Relaxed structures: LiOH

One point defect at a time was put into a sheet of LiOH: H vacancy; O vacancy; Li vacancy. The perfect cell has 24 atoms. Its lattice was held, and the atoms relaxed.

A sheet of LiOH, relaxed in r2SCAN (our DFT code):
24
Lattice="7.0567 0 0 0 7.0567 0 0 0 16.6239" pbc="T T F"
H 1.954 0.19 6.517
H 5.482 0.19 6.517
H 1.954 3.718 6.517
H 5.482 3.718 6.517
O 1.954 0.19 7.475
O 5.482 0.19 7.475
O 1.954 3.718 7.475
O 5.482 3.718 7.475
Li 0.19 0.19 8.312
Li 3.718 0.19 8.312
Li 1.954 1.954 8.312
Li 5.482 1.954 8.312
Li 0.19 3.718 8.312
Li 3.718 3.718 8.312
Li 1.954 5.482 8.312
Li 5.482 5.482 8.312
O 0.19 1.954 9.149
O 3.718 1.954 9.149
O 0.19 5.482 9.149
O 3.718 5.482 9.149
H 0.19 1.954 10.107
H 3.718 1.954 10.107
H 0.19 5.482 10.107
H 3.718 5.482 10.107

A sheet of LiOH, relaxed in PBE (our DFT code):
24
Lattice="7.1665 0 0 0 7.1665 0 0 0 16.6239" pbc="T T F"
H 1.984 0.192 6.512
H 5.567 0.192 6.512
H 1.984 3.776 6.512
H 5.567 3.776 6.512
O 1.984 0.192 7.478
O 5.567 0.192 7.478
O 1.984 3.776 7.478
O 5.567 3.776 7.478
Li 0.192 0.192 8.312
Li 3.776 0.192 8.312
Li 1.984 1.984 8.312
Li 5.567 1.984 8.312
Li 0.192 3.776 8.312
Li 3.776 3.776 8.312
Li 1.984 5.567 8.312
Li 5.567 5.567 8.312
O 0.192 1.984 9.146
O 3.776 1.984 9.146
O 0.192 5.567 9.146
O 3.776 5.567 9.146
H 0.192 1.984 10.112
H 3.776 1.984 10.112
H 0.192 5.567 10.112
H 3.776 5.567 10.112

A sheet of LiOH, relaxed in WC (SIESTA):
24
Lattice="7.2759 0 0 0 7.2759 0 0 0 16.6239" pbc="T T F"
H 2.014 0.195 6.532
H 5.652 0.195 6.532
H 2.014 3.833 6.532
H 5.652 3.833 6.532
O 2.014 0.195 7.514
O 5.652 0.195 7.514
O 2.014 3.833 7.514
O 5.652 3.833 7.514
Li 0.195 0.195 8.312
Li 3.833 0.195 8.312
Li 2.014 2.014 8.312
Li 5.652 2.014 8.312
Li 0.195 3.833 8.312
Li 3.833 3.833 8.312
Li 2.014 5.652 8.312
Li 5.652 5.652 8.312
O 0.195 2.014 9.11
O 3.833 2.014 9.11
O 0.195 5.652 9.11
O 3.833 5.652 9.11
H 0.195 2.014 10.092
H 3.833 2.014 10.092
H 0.195 5.652 10.092
H 3.833 5.652 10.092

A neutral H vacancy in a sheet of LiOH, 24-atom cell, spin-polarized, relaxed in r2SCAN (our DFT code):
23
Lattice="7.0567 0 0 0 7.0567 0 0 0 16.6239" pbc="T T F"
H 1.961 0.182 6.519
H 5.475 0.182 6.519
H 1.961 3.725 6.519
H 5.475 3.725 6.519
O 1.959 0.184 7.476
O 5.476 0.184 7.476
O 1.959 3.724 7.476
O 5.476 3.724 7.476
Li 0.19 0.152 8.314
Li 3.718 0.182 8.328
Li 1.991 1.954 8.314
Li 5.444 1.954 8.314
Li 3.718 3.725 8.328
Li 0.19 3.755 8.314
Li 1.961 5.482 8.328
Li 5.475 5.482 8.328
O 0.19 1.954 9.007
O 3.718 1.954 9.153
O 0.19 5.482 9.153
O 3.718 5.482 9.161
H 3.718 1.954 10.111
H 0.19 5.482 10.111
H 3.718 5.482 10.119

A neutral H vacancy in a sheet of LiOH, 24-atom cell, spin-polarized, relaxed in PBE (our DFT code):
23
Lattice="7.1665 0 0 0 7.1665 0 0 0 16.6239" pbc="T T F"
H 1.986 0.19 6.513
H 5.565 0.19 6.513
H 1.986 3.778 6.513
H 5.565 3.778 6.513
O 1.991 0.185 7.479
O 5.56 0.185 7.479
O 1.991 3.783 7.479
O 5.56 3.783 7.479
Li 0.192 0.161 8.321
Li 3.776 0.187 8.327
Li 2.015 1.984 8.321
Li 5.536 1.984 8.321
Li 0.192 3.807 8.321
Li 3.776 3.781 8.327
Li 1.99 5.567 8.327
Li 5.562 5.567 8.327
O 0.192 1.984 8.987
O 3.776 1.984 9.151
O 0.192 5.567 9.151
O 3.776 5.567 9.155
H 3.776 1.984 10.117
H 0.192 5.567 10.117
H 3.776 5.567 10.121

A neutral H vacancy in a sheet of LiOH, 24-atom cell, spin-polarized, relaxed in WC (SIESTA):
23
Lattice="7.2759 0 0 0 7.2759 0 0 0 16.6239" pbc="T T F"
H 2.022 0.187 6.532
H 5.644 0.187 6.532
H 2.022 3.841 6.532
H 5.644 3.841 6.532
O 2.022 0.188 7.513
O 5.645 0.188 7.513
O 2.022 3.841 7.513
O 5.645 3.841 7.513
Li 0.195 0.167 8.315
Li 3.833 0.19 8.329
Li 2.043 2.014 8.315
Li 5.624 2.014 8.315
Li 3.833 3.839 8.329
Li 0.195 3.862 8.315
Li 2.02 5.652 8.329
Li 5.647 5.652 8.329
O 0.195 2.014 8.954
O 3.833 2.014 9.114
O 0.195 5.652 9.114
O 3.833 5.652 9.123
H 3.833 2.014 10.096
H 0.195 5.652 10.096
H 3.833 5.652 10.105

A neutral O vacancy in a sheet of LiOH, 24-atom cell, relaxed in r2SCAN (our DFT code):
23
Lattice="7.0567 0 0 0 7.0567 0 0 0 16.6239" pbc="T T F"
H 1.955 0.188 6.57
H 5.481 0.188 6.57
H 1.955 3.719 6.57
H 5.481 3.719 6.57
O 1.957 0.187 7.528
O 5.479 0.187 7.528
O 1.957 3.721 7.528
O 5.479 3.721 7.528
Li 0.19 0.17 8.336
Li 1.973 1.954 8.336
Li 5.463 1.954 8.336
Li 0.19 3.737 8.336
Li 3.718 0.183 8.377
Li 3.718 3.724 8.377
Li 1.96 5.482 8.377
Li 5.476 5.482 8.377
H 0.19 1.954 9.083
O 3.718 1.954 9.18
O 0.19 5.482 9.18
O 3.718 5.482 9.206
H 3.718 1.954 10.138
H 0.19 5.482 10.138
H 3.718 5.482 10.163

A neutral O vacancy in a sheet of LiOH, 24-atom cell, relaxed in PBE (our DFT code):
23
Lattice="7.1665 0 0 0 7.1665 0 0 0 16.6239" pbc="T T F"
H 1.986 0.19 6.567
H 5.565 0.19 6.567
H 1.986 3.778 6.567
H 5.565 3.778 6.567
O 1.986 0.19 7.533
O 5.565 0.19 7.533
O 1.986 3.778 7.533
O 5.565 3.778 7.533
Li 0.192 0.175 8.332
Li 2.002 1.984 8.332
Li 5.55 1.984 8.332
Li 0.192 3.793 8.332
Li 3.776 0.187 8.38
Li 3.776 3.781 8.38
Li 1.99 5.567 8.38
Li 5.562 5.567 8.38
H 0.192 1.984 9.057
O 3.776 1.984 9.178
O 0.192 5.567 9.178
O 3.776 5.567 9.205
H 3.776 1.984 10.145
H 0.192 5.567 10.145
H 3.776 5.567 10.171

A neutral O vacancy in a sheet of LiOH, 24-atom cell, relaxed in WC (SIESTA):
23
Lattice="7.2759 0 0 0 7.2759 0 0 0 16.6239" pbc="T T F"
H 2.03 0.179 6.584
H 5.636 0.179 6.584
H 2.03 3.849 6.584
H 5.636 3.849 6.584
O 2.022 0.188 7.566
O 5.645 0.188 7.566
O 2.022 3.841 7.566
O 5.645 3.841 7.566
Li 0.195 0.182 8.321
Li 2.028 2.014 8.321
Li 5.639 2.014 8.321
Li 0.195 3.847 8.321
Li 3.833 0.189 8.384
Li 3.833 3.84 8.384
Li 2.021 5.652 8.384
Li 5.646 5.652 8.384
H 0.195 2.014 9.035
O 3.833 2.014 9.141
O 0.195 5.652 9.141
O 3.833 5.652 9.18
H 3.833 2.014 10.123
H 0.195 5.652 10.123
H 3.833 5.652 10.162

A neutral Li vacancy in a sheet of LiOH, 24-atom cell, spin-polarized, relaxed in r2SCAN (our DFT code):
23
Lattice="7.0567 0 0 0 7.0567 0 0 0 16.6239" pbc="T T F"
H 5.482 0.096 6.486
H 1.954 0.183 6.486
H 1.954 3.725 6.486
H 5.482 3.811 6.486
O 1.954 0.014 7.429
O 5.482 0.183 7.44
O 5.482 3.724 7.44
O 1.954 3.893 7.429
Li 5.482 1.954 8.164
Li 0.229 0.229 8.312
Li 3.678 0.229 8.312
Li 0.229 3.678 8.312
Li 3.678 3.678 8.312
Li 5.482 5.482 8.312
Li 1.954 5.482 8.46
O 0.014 1.954 9.195
O 3.893 1.954 9.195
O 0.183 5.482 9.184
O 3.724 5.482 9.184
H 0.183 1.954 10.138
H 3.725 1.954 10.138
H 0.096 5.482 10.138
H 3.811 5.482 10.138

A neutral Li vacancy in a sheet of LiOH, 24-atom cell, spin-polarized, relaxed in PBE (our DFT code):
23
Lattice="7.1665 0 0 0 7.1665 0 0 0 16.6239" pbc="T T F"
H 5.567 0.121 6.487
H 1.984 0.153 6.463
H 1.984 3.816 6.463
H 5.567 3.847 6.487
O 1.984 0.025 7.422
O 1.984 3.943 7.422
O 5.567 0.193 7.452
O 5.567 3.775 7.452
Li 5.567 1.984 8.191
Li 0.247 0.247 8.312
Li 3.722 0.247 8.312
Li 0.247 3.722 8.312
Li 3.722 3.722 8.312
Li 5.567 5.567 8.312
Li 1.984 5.567 8.433
O 0.025 1.984 9.202
O 3.943 1.984 9.202
O 0.193 5.567 9.172
O 3.775 5.567 9.172
H 0.121 5.567 10.137
H 3.847 5.567 10.137
H 0.153 1.984 10.161
H 3.816 1.984 10.161

A neutral Li vacancy in a sheet of LiOH, 24-atom cell, spin-polarized, relaxed in WC (SIESTA):
23
Lattice="7.2759 0 0 0 7.2759 0 0 0 16.6239" pbc="T T F"
H 2.014 0.148 6.463
H 5.652 0.135 6.515
H 2.014 3.881 6.463
H 5.652 3.894 6.515
O 2.014 0.034 7.438
O 2.014 3.995 7.438
O 5.652 0.203 7.495
O 5.652 3.826 7.495
Li 5.652 2.014 8.208
Li 0.258 0.258 8.312
Li 3.771 0.258 8.312
Li 0.258 3.771 8.312
Li 3.771 3.771 8.312
Li 5.652 5.652 8.312
Li 2.014 5.652 8.416
O 0.203 5.652 9.129
O 3.826 5.652 9.129
O 0.034 2.014 9.185
O 3.995 2.014 9.185
H 0.135 5.652 10.109
H 3.894 5.652 10.109
H 0.148 2.014 10.161
H 3.881 2.014 10.161
